Relaxed structures: Ba2MnFeO6

Biaxial strain was applied to Ba2MnFeO6 in the (001) plane. Positive strain is tensile. The atoms and the rest of the lattice relaxed, so that the only stress is the imposed one.

Ba2MnFeO6 (P4/mmm), +1% biaxial strain in the (001) plane, spin-polarized, relaxed in PBEsol:
{"group": "P4/mmm", "cell": {"a": 3.926, "c": 7.713}, "sites": [["Ba", "2g", 0, 0, 0.2499], ["Fe", "1d", 0.5, 0.5, 0.5], ["Mn", "1c", 0.5, 0.5, 0], ["O", "2e", 0, 0.5, 0.5], ["O", "2f", 0, 0.5, 0], ["O", "2h", 0.5, 0.5, 0.2524]]}

Ba2MnFeO6 (P4/mmm), +2% biaxial strain in the (001) plane, spin-polarized, relaxed in PBEsol:
{"group": "P4/mmm", "cell": {"a": 3.964, "c": 7.658}, "sites": [["Ba", "2g", 0, 0, 0.25], ["Fe", "1d", 0.5, 0.5, 0.5], ["Mn", "1c", 0.5, 0.5, 0], ["O", "2e", 0, 0.5, 0.5], ["O", "2f", 0, 0.5, 0], ["O", "2h", 0.5, 0.5, 0.2529]]}

Ba2MnFeO6 (P4/mmm), +3% biaxial strain in the (001) plane, spin-polarized, relaxed in PBEsol:
{"group": "P4/mmm", "cell": {"a": 4.003, "c": 7.606}, "sites": [["Ba", "2g", 0, 0, 0.2501], ["Fe", "1d", 0.5, 0.5, 0.5], ["Mn", "1c", 0.5, 0.5, 0], ["O", "2e", 0, 0.5, 0.5], ["O", "2f", 0, 0.5, 0], ["O", "2h", 0.5, 0.5, 0.2535]]}

Ba2MnFeO6 (P4/mmm), +3% biaxial strain in the (001) plane, other dimensions held, spin-polarized, relaxed in PBEsol:
{"group": "P4/mmm", "cell": {"a": 4.003, "c": 7.773}, "sites": [["Ba", "2g", 0, 0, 0.2498], ["Fe", "1d", 0.5, 0.5, 0.5], ["Mn", "1c", 0.5, 0.5, 0], ["O", "2e", 0, 0.5, 0.5], ["O", "2f", 0, 0.5, 0], ["O", "2h", 0.5, 0.5, 0.2537]]}
